CsRbNa2BrCl3 (Cm)

CsRbNa2BrCl3 was built from CsRbLi2Br4 (Amm2) by replacing 75% of the Br by Cl in an ordered pattern, then replacing Li by Na.

Structure relaxed by HSE06 in our DFT code. Relaxed separately: r2SCAN (our DFT code) and the machine-learned potential PET-MAD-S 1.6.

Computing times, on virtual CPUs of a shared AMD EPYC server
Method | k-points | One run
HSE06 (our DFT code) | 3×6×6 | 77 s on 4 CPUs
r2SCAN (our DFT code) | 3×6×6 | 80 s on 1 CPU
r2SCAN+rVV10 (VASP) | 3×6×6 | not given
M11 (VASP) | 2×3×3 | not given
PET-MAD-S 1.6 | n/a | under 1 s on 1 CPU
One run is the wall time to compute the 8-atom cell from scratch, at fixed geometry with those k-points, plus any analysis of its bands, orbitals and charges, which differs between methods.

An atom moved by 0.9 Å as the cell relaxed, so its bonds may not be those that it was built with. The cell's proportions changed by 38% as it relaxed. The formation energy's elemental references include the Br2 molecule.

data_CsRbNa2BrCl3
_symmetry_space_group_name_H-M 'Cm'
_symmetry_Int_Tables_number 8
_cell_length_a 15.537
_cell_length_b 4.556
_cell_length_c 7.836
_cell_angle_alpha 90
_cell_angle_beta 108.12
_cell_angle_gamma 90
loop_
_atom_site_label
_atom_site_fract_x
_atom_site_fract_y
_atom_site_fract_z
Na1 0.2211 0 0.9074
Na2 0.5115 0 0.5945
Cl1 0.636 0 0.9715
Cl2 0.099 0 0.5362
Cl3 0.3614 0 0.2521
Br1 0.3627 0 0.7409
Rb1 0.7533 0 0.4161
Cs1 0.9806 0 0.0814

At 0 K, HSE06 finds no imaginary vibration at the zone centre.

Method | Band gap (eV) | Formation energy (eV/atom) | Volume per atom (Å³) | Bulk modulus (GPa)
HSE06 | 5.35 | −1.939 | 32.95 | n/a
r2SCAN | 4.82 | −2.089 | 32.22 | n/a
PET-MAD-S 1.6 | n/a | −2.100 | 32.00 | 18

In HSE06 the gap is direct. M11 typically makes a semiconductor's gap 4.2 eV too wide. The hybrid M11 in the program VASP disagrees on the band gap, giving 9.64 eV. Local-orbital PBEsol+D3(BJ) in the program SIESTA disagrees on the volume per atom, giving 29.30 Å³. MS1 in the program VASP has no result, as its relaxation didn't settle in 14 steps.